Relaxed structures: Hf3Pd4Ge2Si2

One point defect at a time was put into Hf3Pd4Ge2Si2: Pd vacancy; Si-on-Pd antisite; O interstitial. The perfect cell has 33 atoms. Its lattice was held, and the atoms relaxed.

Hf3Pd4Ge2Si2 (C2/m), relaxed in r2SCAN:
{"group": "C2/m", "cell": {"a": 7.879, "b": 13.221, "c": 3.981, "beta": 120.35}, "sites": [["Ge", "4i", 0.1948, 0.5, 0.195], ["Hf", "2a", 0, 0, 0], ["Hf", "4h", 0, 0.3767, 0.5], ["Pd", "8j", 0.2033, 0.1781, 0.7033], ["Si", "4g", 0, 0.2134, 0]]}

Hf3Pd4Ge2Si2 (C2/m), relaxed in PBEsol:
{"group": "C2/m", "cell": {"a": 7.833, "b": 13.152, "c": 3.962, "beta": 120.38}, "sites": [["Ge", "4i", 0.195, 0.5, 0.1954], ["Hf", "2a", 0, 0, 0], ["Hf", "4h", 0, 0.3774, 0.5], ["Pd", "8j", 0.203, 0.1781, 0.703], ["Si", "4g", 0, 0.2136, 0]]}

A neutral Pd vacancy in Hf3Pd4Ge2Si2 (C2/m), 33-atom cell, relaxed in r2SCAN:
32
Lattice="-1.9903 -3.3995 6.6104 1.9903 3.3995 6.6104 -7.9611 6.799 0" pbc="T T T"
Hf -3.956 3.384 1.667
Pd -2.015 1.387 2.35
Pd -5.956 5.399 2.395
Si -7.962 6.777 2.797
Si -5.902 3.323 3.839
Si -2.045 3.32 3.822
Pd 0.001 1.992 4.237
Pd -7.963 4.77 4.246
Pd -3.954 4.688 4.263
Hf -2.041 0.08 4.954
Hf -5.97 6.784 4.972
Ge -3.979 1.456 6.439
Ge -3.967 -1.288 6.591
Ge 0.007 1.32 6.609
Hf -5.992 3.388 6.645
Ge -7.984 5.497 6.593
Ge -3.979 5.461 6.595
Ge -3.981 8.103 6.634
Hf -1.963 3.417 6.655
Hf -2.03 0.022 8.248
Hf -5.961 6.79 8.255
Pd -3.977 2.004 8.926
Pd -7.955 4.77 8.949
Pd -0.024 2.03 8.96
Pd -3.953 4.787 8.981
Si -5.958 3.377 9.464
Si -1.998 3.486 9.523
Si -0.01 0 10.381
Pd -2.024 1.357 10.855
Pd -5.972 5.407 10.876
Hf -3.928 3.466 11.58
Hf -0.006 0.009 13.197

A neutral Pd vacancy in Hf3Pd4Ge2Si2 (C2/m), 33-atom cell, relaxed in PBEsol:
32
Lattice="-1.9809 -3.3783 6.5759 1.9809 3.3783 6.5759 -7.9235 6.7567 0" pbc="T T T"
Hf -3.935 3.372 1.642
Pd -1.999 1.372 2.326
Pd -5.925 5.358 2.387
Si -7.922 6.729 2.783
Si -5.864 3.283 3.826
Si -2.043 3.286 3.804
Pd 0.002 1.981 4.211
Pd -7.921 4.733 4.227
Pd -3.934 4.652 4.246
Hf -2.022 0.076 4.934
Hf -5.944 6.739 4.957
Ge -3.958 1.474 6.38
Ge -3.946 -1.266 6.552
Ge 0.006 1.316 6.574
Hf -5.971 3.377 6.618
Hf -1.944 3.408 6.629
Ge -3.958 5.428 6.563
Ge -7.95 5.461 6.561
Ge -3.966 8.057 6.6
Hf -2.021 0.026 8.193
Hf -5.934 6.75 8.206
Pd -3.956 1.987 8.875
Pd -0.028 2.019 8.916
Pd -7.917 4.733 8.902
Pd -3.941 4.748 8.928
Si -5.93 3.348 9.421
Si -1.988 3.477 9.488
Si -0.012 0.001 10.323
Pd -2.021 1.348 10.799
Pd -5.947 5.374 10.819
Hf -3.917 3.444 11.529
Hf -0.009 0.009 13.127

A neutral Si-on-Pd antisite in Hf3Pd4Ge2Si2 (C2/m), 33-atom cell, relaxed in r2SCAN:
33
Lattice="-1.9903 -3.3995 6.6104 1.9903 3.3995 6.6104 -7.9611 6.799 0" pbc="T T T"
Hf -3.99 3.46 1.588
Pd -2.075 1.383 2.326
Pd -5.956 5.405 2.386
Si -0.007 0.019 2.811
Si -6.039 3.4 3.806
Si -1.934 3.38 3.787
Si -3.993 2.001 4.075
Pd 0.019 2.003 4.251
Pd -3.992 4.563 4.346
Pd -7.999 4.799 4.265
Hf -2.056 0.109 4.971
Hf -5.961 6.768 4.969
Ge -3.955 -1.228 6.619
Ge 0.023 1.31 6.606
Ge -3.968 1.482 6.59
Hf -1.903 3.436 6.592
Ge -7.999 5.517 6.595
Ge -3.966 5.467 6.616
Ge -4.016 8.104 6.633
Hf -6.052 3.421 6.652
Hf -1.987 0.007 8.244
Hf -5.963 6.755 8.241
Pd 0.032 2.024 8.948
Pd -7.949 4.748 8.922
Pd -4.036 2.002 9.008
Pd -3.89 4.769 8.971
Si -1.989 3.246 9.398
Si -5.961 3.392 9.511
Si -7.957 6.777 10.369
Pd -1.956 1.35 10.936
Pd -5.977 5.432 10.906
Hf -3.924 3.478 11.614
Hf -0.001 0.005 13.2

A neutral Si-on-Pd antisite in Hf3Pd4Ge2Si2 (C2/m), 33-atom cell, relaxed in PBEsol:
33
Lattice="-1.9809 -3.3783 6.5759 1.9809 3.3783 6.5759 -7.9235 6.7567 0" pbc="T T T"
Hf -3.973 3.432 1.574
Pd -2.058 1.371 2.313
Pd -5.93 5.373 2.373
Si -0.005 0.02 2.797
Si -6.017 3.379 3.78
Si -1.92 3.359 3.766
Si -3.976 1.988 4.066
Pd 0.024 1.994 4.227
Pd -7.963 4.769 4.243
Pd -3.975 4.53 4.323
Hf -2.045 0.111 4.952
Hf -5.934 6.721 4.955
Ge -3.931 -1.216 6.586
Ge 0.023 1.306 6.569
Ge -3.949 1.474 6.564
Hf -6.027 3.4 6.619
Hf -1.889 3.423 6.557
Ge -3.948 5.429 6.581
Ge -7.965 5.483 6.562
Ge -3.996 8.055 6.597
Hf -1.977 0.013 8.192
Hf -5.935 6.715 8.186
Pd 0.036 2.013 8.9
Pd -7.909 4.716 8.878
Pd -3.883 4.732 8.922
Pd -4.021 1.989 8.966
Si -1.98 3.225 9.339
Si -5.935 3.366 9.469
Si -7.919 6.737 10.308
Pd -5.953 5.399 10.848
Pd -1.944 1.343 10.878
Hf -3.905 3.452 11.563
Hf -0.001 0.007 13.129

A neutral O interstitial in Hf3Pd4Ge2Si2 (C2/m), 33-atom cell, relaxed in r2SCAN:
34
Lattice="-1.9903 -3.3995 6.6104 1.9903 3.3995 6.6104 -7.9611 6.799 0" pbc="T T T"
Hf -4.106 3.425 1.654
Pd -2.076 1.395 2.318
Pd -6.024 5.458 2.327
Si -0.064 0.039 2.809
Si -6.016 3.386 3.782
Si -2.071 3.395 3.781
Pd -0.084 2.035 4.242
Pd -7.952 4.826 4.209
Pd -4.035 2.002 4.269
Pd -4.052 4.774 4.269
Hf -2.05 -0.022 4.978
Hf -6.032 6.85 4.952
Ge -4.377 -1.348 6.61
O -1.717 -1.312 6.61
Ge -4.037 1.234 6.61
Ge -0.053 1.336 6.61
Hf -5.964 3.276 6.61
Hf -2.155 3.347 6.61
Hf 1.847 3.395 6.61
Ge -7.663 5.383 6.61
Ge -4.086 5.496 6.61
Ge -4.077 8.125 6.61
Hf -2.05 -0.022 8.243
Hf -6.032 6.85 8.269
Pd -4.035 2.002 8.951
Pd -0.084 2.035 8.979
Pd -7.952 4.826 9.012
Pd -4.052 4.774 8.951
Si -6.016 3.386 9.439
Si -2.071 3.395 9.44
Si -0.064 0.039 10.412
Pd -2.076 1.395 10.902
Pd -6.024 5.458 10.894
Hf -4.106 3.425 11.567

A neutral O interstitial in Hf3Pd4Ge2Si2 (C2/m), 33-atom cell, relaxed in PBEsol:
34
Lattice="-1.9809 -3.3783 6.5759 1.9809 3.3783 6.5759 -7.9235 6.7567 0" pbc="T T T"
Hf -4.08 3.405 1.639
Pd -2.067 1.385 2.311
Pd -5.997 5.426 2.317
Si -0.062 0.041 2.796
Si -5.988 3.372 3.762
Si -2.058 3.375 3.759
Pd -4.017 1.997 4.249
Pd -0.078 2.026 4.229
Pd -4.03 4.746 4.245
Pd -7.924 4.794 4.195
Hf -5.995 6.804 4.932
Hf -2.039 -0.013 4.961
Ge -4.351 -1.347 6.576
O -1.777 -1.318 6.576
Ge -4.021 1.23 6.576
Ge -0.055 1.307 6.576
Hf -5.93 3.265 6.576
Hf -2.14 3.32 6.576
Hf 1.851 3.352 6.576
Ge -7.635 5.355 6.576
Ge -4.055 5.458 6.576
Ge -4.049 8.074 6.576
Hf -2.039 -0.013 8.191
Hf -5.995 6.804 8.22
Pd -4.017 1.997 8.903
Pd -0.078 2.026 8.923
Pd -4.03 4.746 8.907
Pd -7.924 4.794 8.957
Si -5.988 3.372 9.39
Si -2.058 3.375 9.392
Si -0.062 0.041 10.356
Pd -2.067 1.385 10.841
Pd -5.997 5.426 10.834
Hf -4.08 3.405 11.513
